Monoclinic Mg3ZnSi4O12 from first principles

Mg3ZnSi4O12 was modelled from ZnSiO3 (C2/c) by replacing 75% of the Zn by Mg in an ordered pattern.

We optimised the atoms and lattice with plane-wave PBEsol, keeping the symmetry. We then ran the hybrid PBE0 on the result. For comparison we relaxed it with the machine-learned potential SevenNet-0.

Computing times, on virtual CPUs of a shared Intel Xeon (Granite Rapids) server
Method | k-points | One run
PBEsol | 4×4×4 | 2.5 min on 1 CPU
r2SCAN+D3(BJ)-ATM | 4×4×4 | 73 s on 1 CPU
PBE0 | 2×2×2 | 2.3 min on 2 CPUs
SevenNet-0 | n/a | 1.9 s on 1 CPU
One run is the wall time to compute the 20-atom cell from scratch, at fixed geometry with those k-points, plus any analysis of its bands, orbitals and charges, which differs between methods.

The relaxed crystal lies within 0.1 Å of the higher symmetry I222. In a test of crystals so near a higher symmetry, about one in twenty had stopped over 1 meV per atom short of its minimum.

data_Mg3ZnSi4O12
_symmetry_space_group_name_H-M 'C2'
_symmetry_Int_Tables_number 5
_cell_length_a 10.946
_cell_length_b 10.835
_cell_length_c 5.48
_cell_angle_alpha 90
_cell_angle_beta 120.04
_cell_angle_gamma 90
loop_
_atom_site_label
_atom_site_fract_x
_atom_site_fract_y
_atom_site_fract_z
O1 0.2533 0.9945 0.2381
O2 0.2518 0.0055 0.7367
O3 0.1091 0.3315 0.3593
O4 0.3931 0.1663 0.144
O5 0.1068 0.8368 0.3576
O6 0.109 0.1654 0.8588
Si1 0.2489 0.4176 0.5071
Si2 0.2488 0.5824 0.007
Mg1 0 0.7516 0.5
Mg2 0 0.2486 0.5
Zn1 0 0.7514 0
Mg3 0 0.2485 0

At 0 K, SevenNet-0 finds no imaginary vibration at the zone centre.

Property | Method and value
Band gap (eV) | PBEsol gives 4.20, PBE0 gives 6.78
Formation energy (eV/atom) | PBEsol gives −2.685, SevenNet-0 gives −2.681
Volume per atom (Å³) | PBEsol gives 14.07, SevenNet-0 gives 14.38
Bulk modulus (GPa) | SevenNet-0 gives 96
Harmonic-mean electron mass (m_e) | PBEsol gives 0.492

In PBEsol the gap is indirect; the valence edge is mainly O p; the conduction edge is mainly Mg s and O s. The force field rigid-ion Morse has no result, as it relaxes the crystal to another structure.